FeCo2Ni (R-3m)

The starting structure is that of Fe (Fm-3m), with 1/2 of the Fe replaced by Co and 1/4 of the Fe replaced by Ni in one ordered arrangement.

The geometry is from PBE (VASP, 500 eV cutoff) under symmetry constraints. Single-point runs followed with r2SCAN+rVV10 (VASP). Values from the machine-learned potential PET-OMat-S follow a separate relaxation.

Computing times, on virtual CPUs of a shared server
Method | k-points | One run
PBE (VASP) | 16×16×16 | 3.6 min on 4 CPUs
r2SCAN+rVV10 (VASP) | 16×16×16 | 22 min on 6 CPUs
PET-OMat-S | n/a | under 1 s on 1 CPU
One run is the wall time to compute the 4-atom cell from scratch, at fixed geometry with those k-points, plus any analysis of its bands, orbitals and charges, which differs between methods.

The plasma energy is the unscreened one, from the bands' slopes on the Fermi surface, which was sampled on a fine grid of its own, and not on the k-mesh. It is not the plasmon's energy, which is shifted by transitions between bands. Among metals that have been measured, Drude fits to optical data mostly come within 10% of such values for simple and noble metals. They are up to about 40% lower for transition metals and their compounds, and lower still for strongly correlated ones. The mean over directions is a root mean square. Bulk FeCo2Ni was computed with parallel spins. At its relaxed geometry under PBE, the lower of two antiparallel starts ends about 55 meV per magnetic atom higher, and no other order was tried.

The crystal is trigonal (R-3m). Its primitive cell in extended XYZ format, in Å:
4
Lattice="1.25 2.1651 0 -1.25 2.1651 0 0 -1.4434 8.2032" pbc="T T T"
Fe 0 1.443 4.102
Co 0 2.887 2.039
Co 0 0 6.165
Ni 0 0 0

At 0 K, PET-OMat-S finds no imaginary vibration in a supercell of 64 atoms. In PBE it is unstable against its elements.

Formation energy (eV/atom): PBE gives 0.036, PET-OMat-S gives 0.033
Spin moment per atom (μB): PBE gives 1.60, r2SCAN+rVV10 gives 1.78
Volume per atom (Å³): PBE gives 11.10, PET-OMat-S gives 11.03
Drude plasma energy (mean over directions), in eV: PBE gives 5.85

It has no band gap in PBE, and the states at the Fermi level are mainly Co d, Ni d and Fe d.